Computed properties of Na2Fe3P2Cl2 (C2/c)

Na2Fe3P2Cl2 was built from Na2Ni3P2Cl2 (C2/c; itself made from K2Ni3S4 by substitution) by replacing Ni by Fe.

PBEsol: plane-wave DFT (VASP), gave the structure
PET-OMat-S: machine-learned potential, relaxed for itself

Computing times, on virtual CPUs of a shared server
Method | k-points | One run
PBEsol (VASP) | 6×6×6 | 10 min on 16 CPUs
PET-OMat-S | n/a | under 1 s on 1 CPU
One run is the wall time to compute the 18-atom cell from scratch, at fixed geometry with those k-points, plus any analysis of its bands, orbitals and charges, which differs between methods.

A machine-learned potential finds that this structure, once disturbed, distorts and gains at least 47 meV per atom. The density of states is a broadened average over interpolated bands, and can be 20% or more from the value at the Fermi level itself. The formation energy's elemental references include orthorhombic P. The spins were started parallel, and another order may lie lower.

data_Na2Fe3P2Cl2
_symmetry_space_group_name_H-M 'C2/c'
_symmetry_Int_Tables_number 15
_cell_length_a 5.227
_cell_length_b 25.977
_cell_length_c 5.261
_cell_angle_alpha 90
_cell_angle_beta 119.35
_cell_angle_gamma 90
loop_
_atom_site_label
_atom_site_fract_x
_atom_site_fract_y
_atom_site_fract_z
Na1 0 0.4432 0.25
Na2 0 0.2969 0.25
P1 0.1527 0.1929 0.1005
Cl1 0.1725 0.0579 0.079
Fe1 0 0.6332 0.25
Fe2 0 0.124 0.25
Fe3 0 0.1359 0.75

Property | Method and value
Formation energy (eV/atom) | PBEsol gives −0.352, PET-OMat-S gives −0.408
Spin moment per atom (μB) | PBEsol gives 0.67
Volume per atom (Å³) | PBEsol gives 17.30, PET-OMat-S gives 19.14
Density of states within 0.4 eV of E_F (states/eV per atom) | PBEsol gives 0.68

It has no band gap in PBEsol, and the states at the Fermi level are mainly Fe d.

At 0 K, PET-OMat-S finds a vibration that is very soft or unstable.